Computed properties of Ti5Co2 (C2/c)

The starting structure is a calculated one from the Alexandria database (agm003288189).

How was it computed?
Our DFT code relaxed the cell in r2SCAN, with our DFT code's soft PAW datasets, plane waves to 500 eV, Gaussian smearing of 0.1 eV. That geometry also served for the hybrid HSE06 (our DFT code).

Computing times, on virtual CPUs of a shared Intel Xeon server
Method | k-points | One run
r2SCAN (our DFT code) | 6×6×6 | 2.2 min on 4 CPUs
r2SCAN (VASP) | 6×6×6 | not given
r2SCAN+rVV10 (our DFT code) | 6×6×6 | 3.2 min on 2 CPUs
HSE06 (our DFT code) | 6×6×6 | 3.7 min on 12 CPUs
HSE12s (our DFT code) | 6×6×6 | 4.1 min on 12 CPUs
One run is the wall time to compute the 14-atom cell from scratch, at fixed geometry with those k-points, plus any analysis of its bands, orbitals and charges, which differs between methods.

The properties listed below are for a state with no moment on Co. HSE06 tends to make a metal's bands too wide and its moments too large, so a GGA is often nearer to measurement. The density of states is a broadened average over interpolated bands, and can be 20% or more from the value at the Fermi level itself. The k-mesh alone can make changes of about 3% in the density of states, so its trend here is hardly resolved. A review of the runs doubts the density of states, as the average over energy may be far from the value at the Fermi level itself, and can even change the other way.

Where are the atoms?
The crystal is monoclinic (C2/c). Its primitive cell in fractional coordinates:
a, b, c = 7.373, 7.373, 5.619 Å; α, β, γ = 92.75°, 92.75°, 44.43°
Ti 0.9659 0.0341 0.75
Ti 0.0341 0.9659 0.25
Ti 0.7213 0.4618 0.457
Ti 0.2787 0.5382 0.543
Ti 0.5382 0.2787 0.043
Ti 0.4618 0.7213 0.957
Ti 0.1719 0.2766 0.7804
Ti 0.8281 0.7234 0.2196
Ti 0.7234 0.8281 0.7196
Ti 0.2766 0.1719 0.2804
Co 0.8861 0.3401 0.0332
Co 0.1139 0.6599 0.9668
Co 0.6599 0.1139 0.4668
Co 0.3401 0.8861 0.5332

What is known of its stability?
At 0 K, PBEsol in our DFT code finds no imaginary vibration at the zone centre, though the machine-learned potential PET-OMat-S finds almost no stiffness against one strain.

What does the calculation predict?
Formation energy (eV/atom): r2SCAN gives −0.146
Volume per atom (Å³): r2SCAN gives 15.25
Density of states within 0.4 eV of E_F (states/eV per atom): r2SCAN gives 0.87, HSE06 gives 0.43

It has no band gap in r2SCAN, and the states at the Fermi level are mainly Ti d. It has none in HSE06 or HSE12s either. PBEsol in our DFT code disagrees on the density of states within 0.4 eV of E_F, giving 1.10 states/eV per atom. The force field MEAM has no result, as it relaxes the parent to another structure.